Au10InSn (C2/m)

This crystal was modelled from Cu5Sn (Cmmm) by replacing 50% of the Sn by In in an ordered pattern, then replacing Cu by Au.

r2SCAN: meta-GGA DFT, gave the structure
HSE06: hybrid DFT, relaxed for itself
PBEsol: plane-wave DFT, relaxed for itself
PET-OMat-S: machine-learned potential, relaxed for itself

Computing times, on virtual CPUs of a shared AMD EPYC server
Method | k-points | One run
r2SCAN | 6×6×6 | 75 s on 2 CPUs
PBEsol | 6×6×6 | 1.7 min on 1 CPU
r2SCAN+SOC | 6×6×6 | 78 s on 6 CPUs
HSE06 | 6×6×6 | 67 s on 12 CPUs
PET-OMat-S | n/a | under 1 s on 1 CPU
One run is the wall time to compute the 12-atom cell from scratch, at fixed geometry with those k-points, plus any analysis of its bands, orbitals and charges, which differs between methods.

HSE06 tends to make a metal's bands too wide and its moments too large, so a GGA is often nearer to measurement. The density of states is a broadened average over interpolated bands, and can be 20% or more from the value at the Fermi level itself.

data_Au10InSn
_symmetry_space_group_name_H-M 'C2/m'
_symmetry_Int_Tables_number 12
_cell_length_a 8.502
_cell_length_b 8.496
_cell_length_c 6.437
_cell_angle_alpha 90
_cell_angle_beta 109.49
_cell_angle_gamma 90
loop_
_atom_site_label
_atom_site_fract_x
_atom_site_fract_y
_atom_site_fract_z
Au1 0.25 0.25 0
Au2 0.0849 0.2471 0.3388
Au3 0.1672 0 0.6708
Au4 0.333 0 0.3324
In1 0 0 0
Sn1 0 0.5 0

Property | Method and value
Formation energy (eV/atom) | r2SCAN gives −0.037, HSE06 gives −0.057, PBEsol gives −0.060, PET-OMat-S gives −0.068
Volume per atom (Å³) | r2SCAN gives 18.26, HSE06 gives 18.27, PBEsol gives 17.75, PET-OMat-S gives 18.78
Bulk modulus (GPa) | PET-OMat-S gives 110
Density of states within 0.4 eV of E_F (states/eV per atom) | r2SCAN gives 0.29, HSE06 gives 0.24, PBEsol gives 0.31
Highest phonon at Γ (cm⁻¹) | r2SCAN gives 141, PBEsol gives 150, PET-OMat-S gives 133

It has no band gap in r2SCAN. It has none in HSE06 either.

At 0 K, r2SCAN finds no imaginary vibration at the zone centre.